Relaxed structures: Y4Ir2Pd

Films of Y4Ir2Pd with (10-11) faces were cut to different thicknesses. Each has the bulk's composition, and bare surfaces. Indices refer to the conventional cell of the ordered crystal (R-3m). The in-plane lattice was held at the bulk's, and all atoms relaxed.

Y4Ir2Pd (R-3m), relaxed in r2SCAN+D3(BJ)-ATM:
{"group": "R-3m", "cell": {"a": 4.819, "c": 23.566}, "sites": [["Ir", "6c", 0, 0, 0.2504], ["Pd", "3a", 0, 0, 0], ["Y", "6c", 0, 0, 0.1271], ["Y", "6c", 0, 0, 0.3776]]}

The (10-11) surface of Y4Ir2Pd (R-3m), 4.1 Å film, relaxed in r2SCAN:
7
Lattice="4.8352 0 0 -2.4176 8.0056 0 0 0 16.0853" pbc="T T F"
Y 2.418 7.469 6.391
Y 0 4.192 7.197
Ir 2.418 5.16 7.892
Pd 0 7.273 8.043
Ir 0 1.381 8.193
Y 2.418 2.349 8.888
Y 2.418 7.077 9.694

The (10-11) surface of Y4Ir2Pd (R-3m), 4.1 Å film, relaxed in PBEsol:
7
Lattice="4.7914 0 0 -2.3957 7.921 0 0 0 16.0853" pbc="T T F"
Y 2.396 7.357 6.393
Y 0 4.128 7.188
Ir 2.396 5.106 7.915
Pd 0 7.196 8.043
Ir 0 1.365 8.17
Y 2.396 2.344 8.897
Y 2.396 7.036 9.692

The (10-11) surface of Y4Ir2Pd (R-3m), 4.1 Å film, relaxed in r2SCAN+D3(BJ)-ATM:
7
Lattice="4.8191 0 0 -2.4096 7.9778 0 0 0 16.0853" pbc="T T F"
Y 2.41 7.445 6.389
Y 0 4.164 7.176
Ir 2.41 5.14 7.89
Pd 0 7.248 8.043
Ir 0 1.378 8.195
Y 2.41 2.355 8.91
Y 2.41 7.051 9.697

The (10-11) surface of Y4Ir2Pd (R-3m), 8.2 Å film, relaxed in r2SCAN+D3(BJ)-ATM:
14
Lattice="4.8191 0 0 -2.4096 7.9778 0 0 0 20.171" pbc="T T F"
Y 2.41 6.927 6.506
Ir 0 1.495 7.426
Y 0 4.296 7.372
Pd 0 7.19 7.968
Y 2.41 2.162 8.57
Ir 2.41 5.157 8.796
Y 0 0.077 9.744
Y 0 5.712 10.427
Ir 2.41 0.632 11.375
Y 2.41 3.627 11.601
Pd 2.41 6.576 12.203
Ir 0 4.293 12.745
Y 0 1.493 12.799
Y 0 6.839 13.665

The (10-11) surface of Y4Ir2Pd (R-3m), 12.3 Å film, relaxed in r2SCAN:
21
Lattice="4.8352 0 0 -2.4176 8.0056 0 0 0 24.2568" pbc="T T F"
Y 2.418 6.944 6.509
Ir 0 1.536 7.307
Y 0 4.337 7.46
Pd 0 7.171 8.007
Y 2.418 2.146 8.409
Ir 2.418 5.183 8.854
Y 0 0.136 9.672
Y 0 5.795 10.53
Ir 2.418 0.719 11.178
Y 2.418 3.576 11.471
Pd 2.418 6.541 12.128
Y 0 1.5 12.786
Ir 0 4.357 13.079
Y 0 7.287 13.726
Y 2.418 4.941 14.585
Ir 2.418 7.899 15.403
Y 0 2.931 15.848
Pd 0 5.911 16.25
Y 2.418 0.739 16.797
Ir 2.418 3.54 16.95
Y 2.418 6.138 17.748

The (10-11) surface of Y4Ir2Pd (R-3m), 12.3 Å film, relaxed in PBEsol:
21
Lattice="4.7914 0 0 -2.3957 7.921 0 0 0 24.2568" pbc="T T F"
Y 2.396 6.869 6.549
Ir 0 1.519 7.355
Y 0 4.301 7.488
Pd 0 7.119 8.046
Y 2.396 2.146 8.459
Ir 2.396 5.152 8.881
Y 0 0.136 9.69
Y 0 5.731 10.539
Ir 2.396 0.704 11.19
Y 2.396 3.544 11.485
Pd 2.396 6.472 12.128
Y 0 1.479 12.771
Ir 0 4.319 13.067
Y 0 7.213 13.718
Y 2.396 4.887 14.567
Ir 2.396 7.792 15.376
Y 0 2.876 15.798
Pd 0 5.825 16.21
Y 2.396 0.722 16.769
Ir 2.396 3.503 16.901
Y 2.396 6.074 17.708

The (10-11) surface of Y4Ir2Pd (R-3m), 12.3 Å film, relaxed in r2SCAN+D3(BJ)-ATM:
21
Lattice="4.8191 0 0 -2.4096 7.9778 0 0 0 24.2568" pbc="T T F"
Y 2.41 6.929 6.512
Ir 0 1.537 7.317
Y 0 4.329 7.462
Pd 0 7.157 8.021
Y 2.41 2.151 8.427
Ir 2.41 5.17 8.863
Y 0 0.136 9.677
Y 0 5.769 10.533
Ir 2.41 0.716 11.18
Y 2.41 3.563 11.478
Pd 2.41 6.518 12.128
Y 0 1.495 12.778
Ir 0 4.343 13.077
Y 0 7.268 13.724
Y 2.41 4.923 14.58
Ir 2.41 7.866 15.394
Y 0 2.908 15.83
Pd 0 5.879 16.235
Y 2.41 0.73 16.795
Ir 2.41 3.522 16.94
Y 2.41 6.108 17.744
